Relaxed structures: Ta2WN3

Films of Ta2WN3 with (10-10) faces were cut to different thicknesses. Each has the bulk's composition, and bare surfaces. Indices refer to the conventional cell of the ordered crystal (P-62m). The in-plane lattice was held at the bulk's, and all atoms relaxed.

The (10-10) surface of Ta2WN3 (P-62m), 4.5 Å film, relaxed in PBEsol (Quantum ESPRESSO):
6
Lattice="5.1546 0 0 0 2.8845 0 0 0 16.4602" pbc="T T F"
N 3.661 0 6.569
Ta 5.035 1.442 6.866
N 0.612 0 8.23
W 2.615 0 8.23
Ta 5.035 1.442 9.594
N 3.661 0 9.891

The (10-10) surface of Ta2WN3 (P-62m), 8.9 Å film, relaxed in PBEsol (Quantum ESPRESSO):
12
Lattice="5.1546 0 0 0 2.8845 0 0 0 20.9283" pbc="T T F"
N 3.691 0 6.507
Ta 5.037 1.442 6.917
W 2.585 0 8.106
N 0.584 0 8.314
Ta 0.008 1.442 9.771
N 3.56 0 9.891
N 0.983 0 11.037
Ta 2.585 1.442 11.157
N 3.161 0 12.614
W 0.007 0 12.822
Ta 2.46 1.442 14.011
N 1.113 0 14.421

The (10-10) surface of Ta2WN3 (P-62m), 13.4 Å film, relaxed in PBEsol (Quantum ESPRESSO):
18
Lattice="5.1546 0 0 0 2.8845 0 0 0 25.3964" pbc="T T F"
N 3.684 0 6.512
Ta 5.041 1.442 6.911
W 2.588 0 8.109
N 0.586 0 8.309
Ta 0 1.442 9.752
N 3.555 0 9.922
N 1.008 0 10.996
Ta 2.589 1.442 11.195
N 3.144 0 12.698
W 5.143 0 12.698
Ta 2.589 1.442 14.201
N 1.008 0 14.4
N 3.555 0 15.474
Ta 0 1.442 15.645
N 0.586 0 17.087
W 2.588 0 17.288
Ta 5.041 1.442 18.486
N 3.684 0 18.885

The (10-10) surface of Ta2WN3 (P-62m), 17.9 Å film, relaxed in PBEsol (Quantum ESPRESSO):
24
Lattice="5.1546 0 0 0 2.8845 0 0 0 29.8645" pbc="T T F"
N 3.69 0 6.51
Ta 5.044 1.442 6.916
W 2.592 0 8.107
N 0.59 0 8.313
Ta 0.003 1.442 9.755
N 3.559 0 9.917
N 1.007 0 11.006
Ta 2.594 1.442 11.182
N 3.146 0 12.69
W 5.144 0 12.709
Ta 2.567 1.442 14.173
N 0.991 0 14.44
N 3.568 0 15.425
Ta 5.144 1.442 15.691
N 0.569 0 17.174
W 2.567 0 17.155
Ta 0.017 1.442 18.682
N 3.584 0 18.859
N 0.982 0 19.947
Ta 2.58 1.442 20.11
N 3.167 0 21.551
W 0.015 0 21.758
Ta 2.467 1.442 22.949
N 1.113 0 23.354
